Relaxed structures: Hf2VS4Se2

One point defect at a time was put into Hf2VS4Se2: V vacancy; Hf-on-V antisite. The perfect cell has 36 atoms. Its lattice was held, and the atoms relaxed.

Hf2VS4Se2 (P-3m1), spin-polarized, relaxed in r2SCAN+D3(BJ):
{"group": "P-3m1", "cell": {"a": 3.568, "c": 17.798}, "sites": [["Hf", "2c", 0, 0, 0.1662], ["S", "2d", "1/3", "2/3", 0.084], ["S", "2d", "1/3", "2/3", 0.7515], ["Se", "2d", "1/3", "2/3", 0.4175], ["V", "1b", 0, 0, 0.5]]}

Hf2VS4Se2 (P-3m1), spin-polarized, relaxed in rVV10:
{"group": "P-3m1", "cell": {"a": 3.609, "c": 17.778}, "sites": [["Hf", "2c", 0, 0, 0.1658], ["S", "2d", "1/3", "2/3", 0.0825], ["S", "2d", "1/3", "2/3", 0.7508], ["Se", "2d", "1/3", "2/3", 0.4162], ["V", "1b", 0, 0, 0.5]]}

A neutral V vacancy in Hf2VS4Se2 (P-3m1), 36-atom cell, spin-polarized, relaxed in r2SCAN+D3(BJ):
{"group": "P-3m1", "cell": {"a": 7.136, "c": 17.798}, "sites": [["Hf", "2c", 0, 0, 0.1683], ["Hf", "6i", 0, 0.5, 0.8316], ["S", "2d", "1/3", "2/3", 0.0862], ["S", "2d", "1/3", "2/3", 0.7488], ["S", "6i", 0.1665, 0.3331, 0.2507], ["S", "6i", 0.1668, 0.3336, 0.9139], ["Se", "2d", "1/3", "2/3", 0.4165], ["Se", "6i", 0.1693, 0.3387, 0.5763], ["V", "3f", 0, 0.5, 0.5]]}

A neutral V vacancy in Hf2VS4Se2 (P-3m1), 36-atom cell, spin-polarized, relaxed in rVV10:
{"group": "P-3m1", "cell": {"a": 7.217, "c": 17.778}, "sites": [["Hf", "2c", 0, 0, 0.1671], ["Hf", "6i", 0.0001, 0.5001, 0.8333], ["S", "2d", "1/3", "2/3", 0.0834], ["S", "2d", "1/3", "2/3", 0.7498], ["S", "6i", 0.1665, 0.333, 0.9165], ["S", "6i", 0.1667, 0.3335, 0.2504], ["Se", "2d", "1/3", "2/3", 0.4144], ["Se", "6i", 0.173, 0.3459, 0.5795], ["V", "3f", 0, 0.5, 0.5]]}

A neutral Hf-on-V antisite in Hf2VS4Se2 (P-3m1), 36-atom cell, spin-polarized, relaxed in r2SCAN+D3(BJ):
{"group": "P-3m1", "cell": {"a": 7.136, "c": 17.798}, "sites": [["Hf", "1b", 0, 0, 0.5], ["Hf", "2c", 0, 0, 0.1653], ["Hf", "6i", 0, 0.5, 0.1648], ["S", "2d", "1/3", "2/3", 0.0826], ["S", "2d", "1/3", "2/3", 0.7534], ["S", "6i", 0.1664, 0.3328, 0.9172], ["S", "6i", 0.1669, 0.3338, 0.2472], ["Se", "2d", "1/3", "2/3", 0.4179], ["Se", "6i", 0.1729, 0.3457, 0.586], ["V", "3f", 0, 0.5, 0.5]]}

A neutral Hf-on-V antisite in Hf2VS4Se2 (P-3m1), 36-atom cell, spin-polarized, relaxed in rVV10:
{"group": "P-3m1", "cell": {"a": 7.217, "c": 17.778}, "sites": [["Hf", "1b", 0, 0, 0.5], ["Hf", "2c", 0, 0, 0.1651], ["Hf", "6i", 0, 0.5, 0.1644], ["S", "2d", "1/3", "2/3", 0.0811], ["S", "2d", "1/3", "2/3", 0.7527], ["S", "6i", 0.1663, 0.3327, 0.9186], ["S", "6i", 0.167, 0.3339, 0.2481], ["Se", "2d", "1/3", "2/3", 0.4162], ["Se", "6i", 0.1733, 0.3465, 0.5876], ["V", "3f", 0, 0.5, 0.5]]}
